Crystal record: Al2B3As5 (Cm)

This crystal was modelled from Al2B3P5 (Cm; itself made from BP by substitution) by replacing P by As.

The geometry is from PBEsol (GPAW, 450 eV cutoff) under symmetry constraints. Single-point runs followed with the hybrid HSE06@PBE (GPAW). Values from the machine-learned potential PET-MAD-S 1.6+D3(BJ) follow a separate relaxation.

Computing times, on virtual CPUs of a shared server
Method | k-points | One run
PBEsol (GPAW) | 7×7×7 | 3.2 min on 4 CPUs
HSE06@PBE (GPAW) | 4×4×4 | 6.4 min on 4 CPUs
PET-MAD-S 1.6+D3(BJ) | n/a | under 1 s on 1 CPU
One run is the wall time to compute the 10-atom cell from scratch, at fixed geometry with those k-points, plus any analysis of its bands, orbitals and charges, which differs between methods.

The crystal is monoclinic (Cm). Its primitive cell in extended XYZ format, in Å:
10
Lattice="0 -3.5897 0 -6.0813 1.7949 -0.0371 -1.7064 -1.7949 -7.7913" pbc="T T T"
B -0.055 0 -0.018
B -5.594 0 -3.076
B -2.147 -3.59 -4.775
Al -2.795 -1.795 -1.727
Al -5.048 -1.795 -6.113
As -1.495 -1.795 -3.792
As -4.283 -3.59 -4.731
As -7.411 -1.795 -6.754
As -2.081 0 -0.355
As -5.23 -1.795 -1.95

Al has 4 As at 2.37 to 2.45 Å; B has 4 As at 2.05 to 2.15 Å.

Band gap (eV): PBEsol gives 0.44, HSE06@PBE gives 1.22
Formation energy (eV/atom): PBEsol gives −0.019, PET-MAD-S 1.6+D3(BJ) gives −0.126
Volume per atom (Å³): PBEsol gives 16.99, PET-MAD-S 1.6+D3(BJ) gives 16.84
Bulk modulus (GPa): PET-MAD-S 1.6+D3(BJ) gives 99
Harmonic-mean hole mass (m_e): PBEsol gives 0.25

In PBEsol the gap is indirect; the valence edge is mainly As p.

At 0 K, PET-MAD-S 1.6+D3(BJ) finds no imaginary vibration in a supercell of 40 atoms.